Computed properties of InAlBN3 (P3m1)

This crystal was derived from GaAlBN3 (P3m1; itself made from BN by substitution) by replacing Ga by In.

The geometry is from rev-vdW-DF2 (VASP, 520 eV cutoff) under symmetry constraints. Single-point runs followed with the hybrid HSE06 (VASP) and r2SCAN+rVV10 (VASP).

Computing times, on virtual CPUs of a shared server
Method | k-points | One run
rev-vdW-DF2 (VASP) | 9×9×2 | 2.6 min on 1 CPU
r2SCAN+rVV10 (VASP) | 9×9×2 | 9.2 min on 2 CPUs
HSE06 (VASP) | 5×5×1 | 5.6 min on 4 CPUs
One run is the wall time to compute the 12-atom cell from scratch, at fixed geometry with those k-points, plus any analysis of its bands, orbitals and charges, which differs between methods.

A machine-learned potential finds that this structure, once disturbed, distorts and gains at least 451 meV per atom.

The crystal is trigonal (P3m1). Its primitive cell in extended XYZ format, in Å:
12
Lattice="3.0417 0 0 -1.5208 2.6342 0 0 0 15.3987" pbc="T T T"
B 0 0 14.944
B 0 1.756 12.63
N 0 1.756 0.017
N 1.521 0.878 2.64
N 0 1.756 5.634
N 1.521 0.878 8.196
N 0 1.756 11.154
N 1.521 0.878 13.143
Al 0 1.756 1.919
Al 0 1.756 7.465
In 0 0 4.554
In 0 0 10.096

Al has 4 N at 1.83 to 1.90 Å; In has 3 N at 2.05 to 2.06 Å.

Property | Method and value
Band gap (eV) | rev-vdW-DF2 gives 0.07, HSE06 gives 0.70, r2SCAN+rVV10 gives 0.20
Formation energy (eV/atom) | rev-vdW-DF2 gives −0.120
Volume per atom (Å³) | rev-vdW-DF2 gives 10.28

The rev-vdW-DF2 gap is so narrow that the bands may be crossed or inverted. The hybrid HSE06@PBE in the program GPAW has no result, as it needs a gap in the underlying bands, and they have none. G0W0@PBE in the program VASP has no result, as it needs a gap in the underlying bands, and they have none.